Relaxed structures: BaS

Shear strain was applied to BaS between [0001] and [11-20]. The strain is the decrease of the right angle between them, in hundredths of a radian. Only the atoms relaxed in the strained cells.

BaS (P63/mmc), relaxed in PBEsol (ABINIT):
{"group": "P6_3/mmc", "cell": {"a": 4.351, "c": 7.657}, "sites": [["Ba", "2c", "1/3", "2/3", 0.25], ["S", "2a", 0, 0, 0]]}

BaS (P63/mmc), relaxed in OFR2 (VASP):
{"group": "P6_3/mmc", "cell": {"a": 4.343, "c": 7.659}, "sites": [["Ba", "2c", "1/3", "2/3", 0.25], ["S", "2a", 0, 0, 0]]}

BaS (P63/mmc), +2.25% shear strain between [0001] and [11-20], relaxed in HSE06 (VASP):
{"group": "C2/c", "cell": {"a": 4.395, "b": 7.612, "c": 7.729, "beta": 91.29}, "sites": [["Ba", "4e", 0, 0.3331, 0.75], ["S", "4a", 0, 0, 0]]}

BaS (P63/mmc), +2.25% shear strain between [0001] and [11-20], relaxed in PBEsol (ABINIT):
{"group": "C2/c", "cell": {"a": 4.351, "b": 7.536, "c": 7.657, "beta": 91.29}, "sites": [["Ba", "4e", 0, 0.3331, 0.75], ["S", "4a", 0, 0, 0]]}

BaS (P63/mmc), +2.25% shear strain between [0001] and [11-20], relaxed in r2SCAN (VASP):
{"group": "C2/c", "cell": {"a": 4.403, "b": 7.626, "c": 7.768, "beta": 91.29}, "sites": [["Ba", "4e", 0, 0.3331, 0.75], ["S", "4a", 0, 0, 0]]}

BaS (P63/mmc), +2.25% shear strain between [0001] and [11-20], relaxed in OFR2 (VASP):
{"group": "C2/c", "cell": {"a": 4.344, "b": 7.523, "c": 7.659, "beta": 91.29}, "sites": [["Ba", "4e", 0, 0.3331, 0.75], ["S", "4a", 0, 0, 0]]}

BaS (P63/mmc), +4.5% shear strain between [0001] and [11-20], relaxed in HSE06 (VASP):
{"group": "C2/c", "cell": {"a": 4.396, "b": 7.612, "c": 7.731, "beta": 92.58}, "sites": [["Ba", "4e", 0, 0.3325, 0.75], ["S", "4a", 0, 0, 0]]}

BaS (P63/mmc), +4.5% shear strain between [0001] and [11-20], relaxed in PBEsol (ABINIT):
{"group": "C2/c", "cell": {"a": 4.352, "b": 7.536, "c": 7.659, "beta": 92.58}, "sites": [["Ba", "4e", 0, 0.3325, 0.75], ["S", "4a", 0, 0, 0]]}

BaS (P63/mmc), +4.5% shear strain between [0001] and [11-20], relaxed in r2SCAN (VASP):
{"group": "C2/c", "cell": {"a": 4.404, "b": 7.626, "c": 7.769, "beta": 92.58}, "sites": [["Ba", "4e", 0, 0.3325, 0.75], ["S", "4a", 0, 0, 0]]}

BaS (P63/mmc), +4.5% shear strain between [0001] and [11-20], relaxed in OFR2 (VASP):
{"group": "C2/c", "cell": {"a": 4.344, "b": 7.523, "c": 7.661, "beta": 92.58}, "sites": [["Ba", "4e", 0, 0.3325, 0.75], ["S", "4a", 0, 0, 0]]}

BaS (P63/mmc), +6.75% shear strain between [0001] and [11-20], relaxed in HSE06 (VASP):
{"group": "C2/c", "cell": {"a": 4.397, "b": 7.612, "c": 7.733, "beta": 93.87}, "sites": [["Ba", "4e", 0, 0.3314, 0.75], ["S", "4a", 0, 0, 0]]}

BaS (P63/mmc), +6.75% shear strain between [0001] and [11-20], relaxed in PBEsol (ABINIT):
{"group": "C2/c", "cell": {"a": 4.353, "b": 7.536, "c": 7.661, "beta": 93.87}, "sites": [["Ba", "4e", 0, 0.3314, 0.75], ["S", "4a", 0, 0, 0]]}

BaS (P63/mmc), +6.75% shear strain between [0001] and [11-20], relaxed in r2SCAN (VASP):
{"group": "C2/c", "cell": {"a": 4.405, "b": 7.626, "c": 7.772, "beta": 93.87}, "sites": [["Ba", "4e", 0, 0.3314, 0.75], ["S", "4a", 0, 0, 0]]}

BaS (P63/mmc), +6.75% shear strain between [0001] and [11-20], relaxed in OFR2 (VASP):
{"group": "C2/c", "cell": {"a": 4.346, "b": 7.523, "c": 7.663, "beta": 93.87}, "sites": [["Ba", "4e", 0, 0.3314, 0.75], ["S", "4a", 0, 0, 0]]}
